Mg7ZnSn4 (P-43m)

Mg7ZnSn4 was modelled from Mg2Ge (Fm-3m) by replacing 12.5% of the Mg by Zn in an ordered pattern, then replacing Ge by Sn.

Method
Our DFT code relaxed the cell in r2SCAN, with our DFT code's soft PAW datasets, plane waves to 500 eV, Gaussian smearing of 0.1 eV. A copy was also relaxed with the hybrid HSE06 (our DFT code), PBEsol (our DFT code) and the machine-learned potential SevenNet-0.

Computing times, on virtual CPUs of a shared AMD EPYC server
Method | k-points | One run
r2SCAN (our DFT code) | 5×5×5 | 42 s on 1 CPU
PBEsol (our DFT code) | 5×5×5 | 28 s on 1 CPU
HLE17 (VASP) | 5×5×5 | not given
SCAN (VASP) | 5×5×5 | not given
HSE06 (our DFT code) | 5×5×5 | 56 s on 8 CPUs
SevenNet-0 | n/a | under 1 s on 1 CPU
One run is the wall time to compute the 12-atom cell from scratch, at fixed geometry with those k-points, plus any analysis of its bands, orbitals and charges, which differs between methods.

HSE06 tends to make a metal's bands too wide and its moments too large, so a GGA is often nearer to measurement. The density of states is a broadened average over interpolated bands, and can be 20% or more from the value at the Fermi level itself.

Structure
The crystal is cubic (P-43m). Its primitive cell in extended XYZ format, in Å:
12
Lattice="0 0 -6.7122 0 -6.7122 0 -6.7122 0 0" pbc="T T T"
Zn -5.034 -5.034 -5.034
Mg -1.678 -1.678 -5.034
Mg -1.678 -5.034 -1.678
Mg -5.034 -1.678 -1.678
Mg -1.678 -1.678 -1.678
Mg -5.034 -5.034 -1.678
Mg -5.034 -1.678 -5.034
Mg -1.678 -5.034 -5.034
Sn -6.686 -6.686 -6.686
Sn -3.382 -3.382 -6.686
Sn -3.382 -6.686 -3.382
Sn -6.686 -3.382 -3.382

Stability
At 0 K, r2SCAN finds no imaginary vibration at the zone centre.

Properties
Property | r2SCAN | HSE06 | PBEsol | SevenNet-0
Formation energy (eV/atom) | −0.197 | −0.190 | −0.159 | −0.145
Volume per atom (Å³) | 25.20 | 25.36 | 25.00 | 25.92
Bulk modulus (GPa) | n/a | 45 | 45 | 35
Density of states within 0.4 eV of E_F (states/eV per atom) | 0.11 | 0.10 | 0.16 | n/a
Shear modulus (GPa) | n/a | 29 | 22 | 12
Debye temperature from elasticity (K) | n/a | 307 | 270 | 203
Highest phonon at Γ (cm⁻¹) | 286 | 285 | 276 | 218

It has no band gap in r2SCAN. It has none in HSE06 either.